Crystal record: Mg3WPt12 (P4/mmm)

The starting structure is a calculated one from the Alexandria database (agm005873631).

VASP relaxed the cell in r2SCAN, with PBE PAW potentials (Mg, W_sv, Pt), a 500 eV cutoff, Gaussian smearing of 0.1 eV. That geometry also served for the hybrid HSE06 (VASP) and PBEsol+SOC (VASP). A copy was also relaxed with the machine-learned potential SevenNet-l3i5.

Computing times, on virtual CPUs of a shared Intel Xeon server
Method | k-points | One run
r2SCAN (VASP) | 8×8×2 | not given
r2SCAN (GPAW) | 8×8×2 | 12 min on 8 CPUs
PBEsol+SOC (VASP) | 8×8×2 | not given
TM (VASP) | 8×8×2 | not given
TPSS (VASP) | 8×8×2 | not given
HSE06 (VASP) | 8×8×2 | not given
SevenNet-l3i5 | n/a | 1.5 s on 1 CPU
One run is the wall time to compute the 16-atom cell from scratch, at fixed geometry with those k-points, plus any analysis of its bands, orbitals and charges, which differs between methods. HSE06 (VASP) takes its exact exchange from every second k-point along each axis.

HSE06 tends to make a metal's bands too wide and its moments too large, so a GGA is often nearer to measurement. The density of states is a broadened average over interpolated bands, and can be 20% or more from the value at the Fermi level itself.

data_Mg3WPt12
_symmetry_space_group_name_H-M 'P4/mmm'
_symmetry_Int_Tables_number 123
_cell_length_a 3.932
_cell_length_b 3.932
_cell_length_c 15.737
_cell_angle_alpha 90
_cell_angle_beta 90
_cell_angle_gamma 90
loop_
_atom_site_label
_atom_site_fract_x
_atom_site_fract_y
_atom_site_fract_z
Mg1 0 0 0
Mg2 0 0 0.2461
W1 0 0 0.5
Pt1 0.5 0.5 0
Pt2 0.5 0.5 0.5
Pt3 0.5 0.5 0.251
Pt4 0 0.5 0.1245
Pt5 0 0.5 0.3784

Property | Method and value
Formation energy (eV/atom) | r2SCAN gives −0.561, SevenNet-l3i5 gives −0.528
Volume per atom (Å³) | r2SCAN gives 15.21, SevenNet-l3i5 gives 15.60
Bulk modulus (GPa) | SevenNet-l3i5 gives 213
Density of states within 0.4 eV of E_F (states/eV per atom) | r2SCAN gives 0.64, HSE06 gives 0.49, PBEsol+SOC gives 0.70

It has no band gap in r2SCAN, and the states at the Fermi level are mainly Pt d. It has none in HSE06 either.

At 0 K, SevenNet-l3i5 finds no imaginary vibration in a supercell of 64 atoms.